Relaxed structures: Pt3NiSe8

In Pt3NiSe8, one Se atom in 32 (next to 3 Pt) was replaced by P, Cl or Br. All runs used one cell of 48 atoms, in which the atoms and the lattice relaxed.

Pt3NiSe8 (R-3m), relaxed in rVV10:
{"group": "R-3m", "cell": {"a": 7.462, "c": 16.904}, "sites": [["Ni", "3a", 0, 0, 0], ["Pt", "9e", 0, 0.5, 0], ["Se", "6c", 0, 0, 0.2528], ["Se", "18h", 0.0111, 0.5055, 0.7446]]}

Pt3NiSe8 (R-3m), relaxed in HSE06+D3(BJ):
{"group": "R-3m", "cell": {"a": 7.211, "c": 16.312}, "sites": [["Ni", "3a", 0, 0, 0], ["Pt", "9e", 0, 0.5, 0], ["Se", "6c", 0, 0, 0.2518], ["Se", "18h", 0.012, 0.506, 0.7455]]}

P substituting for Se (next to 3 Pt) in Pt3NiSe8 (R-3m), 1 in 32, relaxed in r2SCAN+D3(BJ):
{"group": "R3m", "cell": {"a": 14.594, "c": 16.772}, "sites": [["Ni", "3a", 0, 0, 0.0009], ["Ni", "9b", 0.1667, 0.3333, 0.3324], ["P", "3a", 0, 0, 0.2647], ["Pt", "9b", 0.0833, 0.1667, 0.6665], ["Pt", "9b", 0.1644, 0.0822, 0.331], ["Pt", "18c", 0.0001, 0.2498, 0.0003], ["Se", "3a", 0, 0, 0.7462], ["Se", "9b", 0, 0.5, 0.2535], ["Se", "9b", 0.0036, 0.5018, 0.7481], ["Se", "9b", 0.0803, 0.1606, 0.9238], ["Se", "9b", 0.0858, 0.1717, 0.4084], ["Se", "9b", 0.1607, 0.0803, 0.0777], ["Se", "9b", 0.1721, 0.086, 0.5895], ["Se", "18c", 0.0053, 0.2528, 0.2558], ["Se", "18c", 0.0861, 0.4135, 0.4098]]}

P substituting for Se (next to 3 Pt) in Pt3NiSe8 (R-3m), 1 in 32, relaxed in rVV10:
{"group": "R3m", "cell": {"a": 14.917, "c": 16.772}, "sites": [["Ni", "3a", 0, 0, 0.0005], ["Ni", "9b", 0, 0.5, 0.9992], ["P", "3a", 0, 0, 0.2638], ["Pt", "9b", 0.0833, 0.1667, 0.6666], ["Pt", "9b", 0.1637, 0.0819, 0.3312], ["Pt", "18c", 0.0001, 0.2499, 0.0001], ["Se", "3a", 0, 0, 0.7478], ["Se", "9b", 0.0001, 0.5001, 0.2518], ["Se", "9b", 0.0037, 0.5018, 0.7496], ["Se", "9b", 0.0805, 0.161, 0.9219], ["Se", "9b", 0.0858, 0.1717, 0.4105], ["Se", "9b", 0.1606, 0.0803, 0.079], ["Se", "9b", 0.172, 0.086, 0.588], ["Se", "18c", 0.0053, 0.2524, 0.2543], ["Se", "18c", 0.0859, 0.4135, 0.4114]]}

P substituting for Se (next to 3 Pt) in Pt3NiSe8 (R-3m), 1 in 32, relaxed in HSE06+D3(BJ):
{"group": "R3m", "cell": {"a": 14.426, "c": 16.167}, "sites": [["Ni", "3a", 0, 0, 0.0007], ["Ni", "9b", 0, 0.5, 0.9992], ["P", "3a", 0, 0, 0.2609], ["Pt", "9b", 0.0833, 0.1666, 0.6666], ["Pt", "9b", 0.1647, 0.0824, 0.3316], ["Pt", "18c", 0.0836, 0.4169, 0.6668], ["Se", "3a", 0, 0, 0.7488], ["Se", "9b", 0.0003, 0.5001, 0.2508], ["Se", "9b", 0.0041, 0.5021, 0.7506], ["Se", "9b", 0.0801, 0.1603, 0.9213], ["Se", "9b", 0.086, 0.1719, 0.4108], ["Se", "9b", 0.1601, 0.08, 0.0802], ["Se", "9b", 0.1724, 0.0862, 0.5871], ["Se", "18c", 0.0058, 0.2529, 0.2536], ["Se", "18c", 0.0861, 0.4133, 0.4122]]}

Cl substituting for Se (next to 3 Pt) in Pt3NiSe8 (R-3m), 1 in 32, relaxed in r2SCAN+D3(BJ):
{"group": "R3m", "cell": {"a": 14.555, "c": 17.02}, "sites": [["Cl", "3a", 0, 0, 0.2505], ["Ni", "3a", 0, 0, 0.0005], ["Ni", "9b", 0.1667, 0.3335, 0.3334], ["Pt", "9b", 0.0834, 0.1668, 0.667], ["Pt", "9b", 0.167, 0.0835, 0.3331], ["Pt", "18c", 0.0005, 0.2504, 0.0004], ["Se", "3a", 0, 0, 0.7455], ["Se", "9b", 0.0805, 0.1611, 0.9237], ["Se", "9b", 0.0863, 0.1725, 0.41], ["Se", "9b", 0.1615, 0.0808, 0.0767], ["Se", "9b", 0.1672, 0.3343, 0.589], ["Se", "9b", 0.169, 0.3381, 0.0769], ["Se", "9b", 0.172, 0.086, 0.5905], ["Se", "18c", 0.0059, 0.2525, 0.2565], ["Se", "18c", 0.0863, 0.4139, 0.4101]]}

Cl substituting for Se (next to 3 Pt) in Pt3NiSe8 (R-3m), 1 in 32, relaxed in rVV10:
{"group": "R3m", "cell": {"a": 14.889, "c": 16.926}, "sites": [["Cl", "3a", 0, 0, 0.2481], ["Ni", "3a", 0, 0, 0.0007], ["Ni", "9b", 0.1667, 0.3334, 0.3334], ["Pt", "9b", 0.0834, 0.1668, 0.6671], ["Pt", "9b", 0.1673, 0.0837, 0.3333], ["Pt", "18c", 0.0004, 0.2503, 0.0003], ["Se", "3a", 0, 0, 0.7476], ["Se", "9b", 0.0805, 0.1609, 0.9218], ["Se", "9b", 0.0863, 0.1726, 0.4118], ["Se", "9b", 0.1617, 0.0808, 0.0786], ["Se", "9b", 0.1671, 0.3342, 0.5869], ["Se", "9b", 0.1687, 0.3374, 0.0791], ["Se", "9b", 0.1718, 0.0859, 0.5887], ["Se", "18c", 0.0061, 0.2524, 0.2546], ["Se", "18c", 0.0861, 0.4138, 0.412]]}

Cl substituting for Se (next to 3 Pt) in Pt3NiSe8 (R-3m), 1 in 32, relaxed in HSE06+D3(BJ):
{"group": "R3m", "cell": {"a": 14.385, "c": 16.367}, "sites": [["Cl", "3a", 0, 0, 0.2484], ["Ni", "3a", 0, 0, 0.0002], ["Ni", "9b", 0.1668, 0.3336, 0.3335], ["Pt", "9b", 0.0834, 0.1668, 0.6671], ["Pt", "9b", 0.1663, 0.0832, 0.3329], ["Pt", "18c", 0.0005, 0.2505, 0.0003], ["Se", "3a", 0, 0, 0.7483], ["Se", "9b", 0.0804, 0.1609, 0.9208], ["Se", "9b", 0.0865, 0.173, 0.413], ["Se", "9b", 0.1615, 0.0807, 0.079], ["Se", "9b", 0.1672, 0.3344, 0.5862], ["Se", "9b", 0.1692, 0.3385, 0.0796], ["Se", "9b", 0.1721, 0.086, 0.588], ["Se", "18c", 0.0063, 0.2526, 0.2539], ["Se", "18c", 0.0862, 0.4137, 0.4129]]}

Br substituting for Se (next to 3 Pt) in Pt3NiSe8 (R-3m), 1 in 32, relaxed in r2SCAN+D3(BJ):
{"group": "R3m", "cell": {"a": 14.571, "c": 17.08}, "sites": [["Br", "3a", 0, 0, 0.2438], ["Ni", "3a", 0, 0, 0.0005], ["Ni", "9b", 0.1668, 0.3336, 0.3335], ["Pt", "9b", 0.0834, 0.1667, 0.6671], ["Pt", "9b", 0.1683, 0.0841, 0.3332], ["Pt", "18c", 0.0002, 0.2502, 0.0006], ["Se", "3a", 0, 0, 0.7453], ["Se", "9b", 0.0806, 0.1611, 0.9242], ["Se", "9b", 0.0862, 0.1724, 0.4094], ["Se", "9b", 0.1616, 0.0808, 0.0763], ["Se", "9b", 0.1671, 0.3341, 0.5893], ["Se", "9b", 0.1684, 0.3369, 0.0775], ["Se", "9b", 0.1719, 0.086, 0.591], ["Se", "18c", 0.0058, 0.2533, 0.2571], ["Se", "18c", 0.0863, 0.414, 0.4099]]}

Br substituting for Se (next to 3 Pt) in Pt3NiSe8 (R-3m), 1 in 32, relaxed in rVV10:
{"group": "R3m", "cell": {"a": 14.905, "c": 16.98}, "sites": [["Br", "3a", 0, 0, 0.2417], ["Ni", "3a", 0, 0, 0.0003], ["Ni", "9b", 0.1667, 0.3335, 0.3336], ["Pt", "9b", 0.0834, 0.1667, 0.6672], ["Pt", "9b", 0.1686, 0.0843, 0.3336], ["Pt", "18c", 0.0002, 0.2501, 0.0004], ["Se", "3a", 0, 0, 0.7474], ["Se", "9b", 0.0806, 0.1611, 0.922], ["Se", "9b", 0.0863, 0.1725, 0.4115], ["Se", "9b", 0.1617, 0.0809, 0.0779], ["Se", "9b", 0.167, 0.3339, 0.5872], ["Se", "9b", 0.168, 0.3361, 0.0797], ["Se", "9b", 0.1718, 0.0859, 0.5892], ["Se", "18c", 0.0059, 0.2531, 0.2553], ["Se", "18c", 0.0861, 0.4139, 0.4118]]}

Br substituting for Se (next to 3 Pt) in Pt3NiSe8 (R-3m), 1 in 32, relaxed in HSE06+D3(BJ):
{"group": "R3m", "cell": {"a": 14.401, "c": 16.412}, "sites": [["Br", "3a", 0, 0, 0.2422], ["Ni", "3a", 0, 0, 0.0002], ["Ni", "9b", 0.1668, 0.3336, 0.3336], ["Pt", "9b", 0.0834, 0.1668, 0.6672], ["Pt", "9b", 0.1677, 0.0839, 0.3334], ["Pt", "18c", 0.0003, 0.2503, 0.0004], ["Se", "3a", 0, 0, 0.7481], ["Se", "9b", 0.0805, 0.1609, 0.9211], ["Se", "9b", 0.0865, 0.173, 0.4126], ["Se", "9b", 0.1616, 0.0808, 0.0786], ["Se", "9b", 0.1671, 0.3342, 0.5864], ["Se", "9b", 0.1685, 0.3369, 0.0804], ["Se", "9b", 0.1721, 0.0861, 0.5883], ["Se", "18c", 0.0061, 0.2531, 0.2544], ["Se", "18c", 0.0862, 0.4138, 0.4127]]}
